Relaxed structures: Hf4S3Se3Te2

In Hf4S3Se3Te2, one Se atom in 6 (site 2 of 3) was replaced by P, Cl or As. All runs used one cell of 24 atoms, in which the atoms and the lattice relaxed.

Hf4S3Se3Te2 (Cm), relaxed in r2SCAN+D3(BJ):
{"group": "Cm", "cell": {"a": 26.084, "b": 3.752, "c": 6.501, "beta": 103.67}, "sites": [["Hf", "2a", 0.0001, 0, 0.0022], ["Hf", "2a", 0.2521, 0.5, 0.7553], ["Hf", "2a", 0.2526, 0, 0.2607], ["Hf", "2a", 0.4982, 0, 0.4845], ["S", "2a", 0.1975, 0, 0.5393], ["S", "2a", 0.3061, 0, 0.977], ["S", "2a", 0.3067, 0.5, 0.4748], ["Se", "2a", 0.061, 0.5, 0.2174], ["Se", "2a", 0.1903, 0.5, 0.0328], ["Se", "2a", 0.4373, 0.5, 0.2694], ["Te", "2a", 0.0711, 0, 0.7289], ["Te", "2a", 0.4272, 0, 0.7575]]}

Hf4S3Se3Te2 (Cm), relaxed in rVV10:
{"group": "Cm", "cell": {"a": 26.038, "b": 3.785, "c": 6.566, "beta": 103.71}, "sites": [["Hf", "2a", 0.0003, 0, 0.0024], ["Hf", "2a", 0.2521, 0.5, 0.7555], ["Hf", "2a", 0.2529, 0, 0.2613], ["Hf", "2a", 0.4978, 0, 0.4837], ["S", "2a", 0.1966, 0, 0.539], ["S", "2a", 0.3071, 0, 0.9779], ["S", "2a", 0.3078, 0.5, 0.4758], ["Se", "2a", 0.0626, 0.5, 0.2188], ["Se", "2a", 0.1889, 0.5, 0.0325], ["Se", "2a", 0.4355, 0.5, 0.2673], ["Te", "2a", 0.0725, 0, 0.7287], ["Te", "2a", 0.4258, 0, 0.7569]]}

P substituting for Se (site 2 of 3) in Hf4S3Se3Te2 (Cm), 1 in 6, relaxed in r2SCAN+D3(BJ):
24
Lattice="-1.5422 -3.717 6.2987 1.5421 -3.717 -6.2987 13.0655 1.8587 0.094" pbc="T T T"
Te 12.313 -1.854 -4.508
S 8.751 -1.859 -3.342
Hf 0.735 -5.576 -2.991
S 5.788 -3.717 -2.953
Hf 0.788 -1.859 -3.038
Se 2.075 -3.704 -1.689
Hf 6.876 -1.859 -1.595
P 11.886 -3.717 -1.253
Se 11.779 0 -1.302
Se 8.161 -3.717 -0.156
Se 8.156 0.001 -0.151
Hf 13.025 -5.53 0.034
Hf 13.024 -1.905 0.034
S 5.034 -5.574 0.182
S 5.035 -1.859 0.183
Te 1.541 -5.576 1.55
Te 1.499 -1.859 1.538
Hf 6.113 -3.716 1.588
Hf 6.109 0 1.588
Te 10.771 -1.864 1.791
S 7.209 -1.857 2.957
S 4.249 -3.716 3.345
Se 0.532 -3.731 4.61
Hf 5.335 -1.857 4.704

P substituting for Se (site 2 of 3) in Hf4S3Se3Te2 (Cm), 1 in 6, relaxed in rVV10:
24
Lattice="-1.5514 -3.7575 6.368 1.5515 -3.7576 -6.368 13.0344 1.8786 0.0681" pbc="T T T"
Te 12.26 -1.875 -4.576
S 8.757 -1.88 -3.397
Hf 0.805 -1.879 -3.063
Hf 0.741 -5.637 -3.015
S 5.754 -3.758 -3.002
Se 2.115 -3.744 -1.698
Hf 6.853 -1.879 -1.631
P 11.833 -3.758 -1.296
Se 11.718 0 -1.346
Se 8.177 -3.757 -0.176
Se 8.17 0 -0.17
Hf 12.984 -5.587 0.009
Hf 12.984 -1.93 0.009
S 4.998 -5.635 0.167
S 4.998 -1.879 0.169
Te 1.57 -5.637 1.565
Hf 6.095 -3.757 1.589
Te 1.524 -1.879 1.553
Hf 6.09 0 1.589
Te 10.708 -1.884 1.792
S 7.206 -1.877 2.971
S 4.207 -3.756 3.364
Se 0.564 -3.772 4.67
Hf 5.304 -1.878 4.737

Cl substituting for Se (site 2 of 3) in Hf4S3Se3Te2 (Cm), 1 in 6, relaxed in r2SCAN+D3(BJ):
24
Lattice="-1.5485 -3.7362 6.2738 1.5482 -3.7362 -6.2739 13.0601 1.8688 0.0802" pbc="T T T"
Te 12.321 -1.873 -4.502
S 8.735 -1.869 -3.342
Hf 0.826 -5.605 -3.085
S 5.763 -3.735 -2.958
Hf 0.781 -1.868 -3.035
Se 2.045 -3.753 -1.669
Hf 6.856 -1.867 -1.605
Cl 11.899 -3.736 -1.269
Se 11.779 0 -1.281
Se 8.143 -3.735 -0.169
Se 8.137 0 -0.166
Hf 0.025 -3.689 0.029
Hf 0.026 -0.048 0.03
S 5.013 -5.602 0.168
S 5.012 -1.869 0.168
Te 1.516 -5.605 1.522
Te 1.564 -1.869 1.54
Hf 6.091 -3.736 1.567
Hf 6.086 0.001 1.566
Te 10.772 -1.862 1.772
S 7.186 -1.866 2.931
S 4.217 -3.736 3.314
Se 0.496 -3.72 4.605
Hf 5.308 -1.868 4.67

Cl substituting for Se (site 2 of 3) in Hf4S3Se3Te2 (Cm), 1 in 6, relaxed in rVV10:
24
Lattice="-1.5567 -3.7722 6.342 1.5565 -3.7722 -6.3421 13.0301 1.8865 0.0566" pbc="T T T"
Te 12.261 -1.891 -4.571
S 8.744 -1.887 -3.394
Hf 0.835 -5.659 -3.12
Hf 0.79 -1.886 -3.058
S 5.729 -3.771 -3.006
Se 2.081 -3.79 -1.679
Hf 6.838 -1.885 -1.639
Cl 11.842 -3.772 -1.306
Se 11.714 0 -1.324
Se 8.162 -3.771 -0.186
Se 8.155 0 -0.183
Hf 0.018 -3.723 0.033
Hf 0.018 -0.05 0.034
S 4.978 -5.656 0.154
S 4.977 -1.888 0.153
Te 1.544 -5.659 1.539
Hf 6.076 -3.773 1.569
Te 1.593 -1.887 1.56
Hf 6.07 0.001 1.568
Te 10.704 -1.881 1.771
S 7.187 -1.884 2.948
S 4.175 -3.772 3.334
Se 0.524 -3.756 4.663
Hf 5.282 -1.887 4.704

As substituting for Se (site 2 of 3) in Hf4S3Se3Te2 (Cm), 1 in 6, relaxed in r2SCAN+D3(BJ):
24
Lattice="-1.5519 -3.7266 6.2947 1.5517 -3.7266 -6.2947 13.0698 1.8637 0.0758" pbc="T T T"
Te 12.335 -1.857 -4.524
S 8.756 -1.863 -3.342
Hf 0.773 -5.591 -3.012
S 5.796 -3.726 -2.956
Hf 0.807 -1.864 -3.045
Se 2.08 -3.719 -1.686
Hf 6.879 -1.863 -1.598
As 11.763 -3.727 -1.313
Se 11.799 0 -1.323
Se 8.158 -3.726 -0.157
Se 8.157 0.001 -0.154
Hf 13.046 -5.563 0.025
Hf 13.046 -1.89 0.025
S 5.037 -5.589 0.179
S 5.037 -1.862 0.179
Te 1.542 -5.591 1.54
Te 1.511 -1.864 1.532
Hf 6.111 -3.726 1.584
Hf 6.11 0.001 1.584
Te 10.783 -1.87 1.771
S 7.205 -1.862 2.953
S 4.245 -3.726 3.339
Se 0.528 -3.736 4.609
Hf 5.329 -1.862 4.697

As substituting for Se (site 2 of 3) in Hf4S3Se3Te2 (Cm), 1 in 6, relaxed in rVV10:
24
Lattice="-1.5628 -3.7699 6.3581 1.5628 -3.7698 -6.3581 13.043 1.885 0.0471" pbc="T T T"
Te 12.289 -1.88 -4.591
S 8.765 -1.885 -3.393
Hf 0.825 -1.885 -3.07
Hf 0.786 -5.655 -3.037
S 5.765 -3.77 -3.003
Se 2.122 -3.763 -1.693
Hf 6.858 -1.885 -1.632
As 11.695 -3.77 -1.364
Se 11.744 0 -1.369
Se 8.175 -3.769 -0.177
Se 8.174 0 -0.173
Hf 13.014 -5.626 -0.002
Hf 13.014 -1.915 -0.002
S 5.002 -5.654 0.163
S 5.002 -1.885 0.164
Te 1.537 -1.885 1.545
Te 1.571 -5.655 1.554
Hf 6.095 -3.769 1.584
Hf 6.092 0 1.582
Te 10.726 -1.891 1.767
S 7.203 -1.884 2.965
S 4.203 -3.769 3.355
Se 0.559 -3.778 4.665
Hf 5.298 -1.884 4.726
